Relaxed structures: BaCuZn2

Films of BaCuZn2 with (11-20) faces were cut to different thicknesses. Each has the bulk's composition, and bare surfaces. The in-plane lattice was held at the bulk's, and all atoms relaxed.

BaCuZn2 (R3m), relaxed in PBEsol (VASP):
{"group": "R3m", "cell": {"a": 4.315, "c": 16.913}, "sites": [["Ba", "3a", 0, 0, 0.999], ["Cu", "3a", 0, 0, 0.8123], ["Zn", "3a", 0, 0, 0.1874], ["Zn", "3a", 0, 0, 0.4914]]}

The (11-20) surface of BaCuZn2 (R3m), 4.3 Å film, relaxed in r2SCAN (VASP):
8
Lattice="6.2796 0.0325 0 -3.0417 6.8832 0 0 0 15.1575" pbc="T T F"
Ba -1.519 3.526 6.217
Zn 3.309 0.038 6.447
Zn 1.752 2.159 6.538
Cu 1.47 4.72 6.643
Cu 2.991 1.278 8.515
Zn 0.231 5.6 8.619
Zn 1.788 3.48 8.71
Ba 0.002 0.085 8.941

The (11-20) surface of BaCuZn2 (R3m), 4.3 Å film, relaxed in PBEsol (VASP):
8
Lattice="6.1636 0 0 -3.0209 6.8362 0 0 0 15.1575" pbc="T T F"
Ba -1.54 3.502 6.31
Zn 3.312 0.043 6.441
Zn 1.657 2.102 6.543
Cu 1.438 4.676 6.645
Cu 2.948 1.258 8.513
Zn 0.147 5.52 8.614
Zn 1.802 3.461 8.717
Ba -0.03 0.084 8.847

The (11-20) surface of BaCuZn2 (R3m), 6.5 Å film, relaxed in r2SCAN (VASP):
12
Lattice="6.2796 0.0325 0 -3.0417 6.8832 0 0 0 17.315" pbc="T T F"
Ba -1.423 3.501 5.838
Zn 1.873 2.27 6.778
Zn -0.005 6.755 6.876
Cu 1.257 4.598 7.285
Ba 6.077 0.355 8.658
Cu 3.279 1.543 8.658
Zn 3.196 3.96 8.658
Zn -0.72 5.019 8.658
Cu 1.257 4.598 10.031
Zn -0.005 6.755 10.439
Zn 1.873 2.27 10.537
Ba -1.423 3.501 11.477

The (11-20) surface of BaCuZn2 (R3m), 6.5 Å film, relaxed in PBEsol (VASP):
12
Lattice="6.1636 0 0 -3.0209 6.8362 0 0 0 17.315" pbc="T T F"
Ba -1.429 3.45 5.895
Zn 1.798 2.236 6.789
Zn -0.033 6.707 6.861
Cu 1.23 4.577 7.231
Ba 5.97 0.29 8.658
Cu 3.226 1.511 8.658
Zn 3.099 3.919 8.658
Zn -0.704 4.977 8.658
Cu 1.23 4.577 10.084
Zn 1.798 2.236 10.526
Zn -0.033 6.707 10.454
Ba -1.429 3.45 11.42

The (11-20) surface of BaCuZn2 (R3m), 8.6 Å film, relaxed in r2SCAN (VASP):
16
Lattice="6.2796 0.0325 0 -3.0417 6.8832 0 0 0 19.4725" pbc="T T F"
Ba -1.52 3.546 6.048
Zn 1.839 2.227 6.576
Zn 0.135 6.894 6.567
Cu 1.329 4.67 6.651
Ba -0.001 0.001 8.556
Cu 3.068 1.381 8.645
Zn 1.924 3.557 8.749
Zn 0.21 5.493 8.694
Zn 3.445 0.115 10.724
Zn 1.731 2.051 10.779
Cu 1.547 4.823 10.827
Ba -1.521 3.443 10.916
Cu 2.85 1.228 12.821
Zn 1.656 3.452 12.906
Zn 0.318 5.669 12.897
Ba 0.001 0.104 13.424

The (11-20) surface of BaCuZn2 (R3m), 8.6 Å film, relaxed in PBEsol (VASP):
16
Lattice="6.1636 0 0 -3.0209 6.8362 0 0 0 19.4725" pbc="T T F"
Ba -1.531 3.511 6.203
Zn 1.734 2.182 6.589
Zn 0.098 6.825 6.57
Cu 1.311 4.64 6.65
Cu 3.01 1.346 8.645
Ba 3.144 6.831 8.556
Zn 1.927 3.544 8.744
Zn 0.163 5.438 8.715
Zn 3.438 0.126 10.729
Zn 1.673 2.019 10.758
Cu 1.499 4.764 10.828
Ba 4.654 3.413 10.916
Cu 2.822 1.222 12.822
Zn 1.609 3.407 12.903
Zn 0.224 5.6 12.884
Ba -0.021 0.092 13.27
